Ta2Ag (I4/mmm)

Ta2Ag was modelled from Ti2Ag (I4/mmm) by replacing Ti by Ta.

How was it computed?
We optimised the atoms and lattice with plane-wave r2SCAN in our DFT code, keeping the symmetry. For comparison we relaxed it with PBEsol (our DFT code).

Computing times, on virtual CPUs of a shared Intel Xeon server
Method | k-points | One run
r2SCAN (our DFT code) | 12×12×12 | 49 s on 1 CPU
PBEsol (our DFT code) | 12×12×12 | 22 s on 1 CPU
LAK (VASP) | 12×12×12 | not given
HSE06 (our DFT code) | 10×10×10 | 38 s on 4 CPUs
One run is the wall time to compute the 3-atom cell from scratch, at fixed geometry with those k-points, plus any analysis of its bands, orbitals and charges, which differs between methods.

A machine-learned potential finds that this structure, once disturbed, distorts and gains at least 44 meV per atom. The plasma energy is the unscreened one, from the bands' slopes on the Fermi surface, which was sampled on a fine grid of its own, and not on the k-mesh. It is not the plasmon's energy, which is shifted by transitions between bands. Among metals that have been measured, Drude fits to optical data mostly come within 10% of such values for simple and noble metals. They are up to about 40% lower for transition metals and their compounds, and lower still for strongly correlated ones. The mean over directions is a root mean square. Spin-orbit coupling can matter with Ta: in tests on metals with 5d elements, it lowered the plasma energy by 5% typically and 17% at most. The product ρλ of resistivity and mean free path follows from the Fermi surface alone, which was sampled on a fine grid of its own, and not on the k-mesh. It assumes one mean free path λ for all electrons, and gives neither ρ nor λ by itself. The smaller it is, the less resistivity a thin film's or wire's surfaces add. As a guide to real films it is rough: among metals that have been measured, fits to resistivity against thickness match it for some, and are larger for most, at times tenfold. The mean over directions is a harmonic one, and can be far from the value in any one direction: here the values in the basal plane and along c differ by a factor of up to 1.9. Spin-orbit coupling can matter with Ta: in tests on W and Pt, it raised ρλ by 10 to 25%.

Where are the atoms?
The crystal is tetragonal (I4/mmm). Its primitive cell in JSON:
{"lattice_angstrom": [[0.0, -2.793, 0.0], [-2.793, 0.0, 0.0], [1.3965, -1.3965, -6.7881]], "species": ["Ta", "Ta", "Ag"], "fractional": [[0.3329, 0.6671, 0.3343], [0.6671, 0.3329, 0.6657], [0.0, 0.0, 0.0]]}

What is known of its stability?
At 0 K, PBEsol finds it unstable against strain, though AM05 in the program VASP finds no imaginary vibration at the zone centre. In r2SCAN it is unstable against its elements.

What does the calculation predict?
Formation energy (eV/atom): r2SCAN gives 0.181, PBEsol gives 0.143
Volume per atom (Å³): r2SCAN gives 17.65, PBEsol gives 17.26
Drude plasma energy (mean over directions), in eV: r2SCAN gives 5.92, PBEsol gives 5.99
Resistivity times mean free path, ρλ (mean over directions), in 10⁻¹⁶ Ω m²: r2SCAN gives 9.7, PBEsol gives 9.3

It has no band gap in r2SCAN, and the states at the Fermi level are mainly Ta d. It has none in HSE06 either.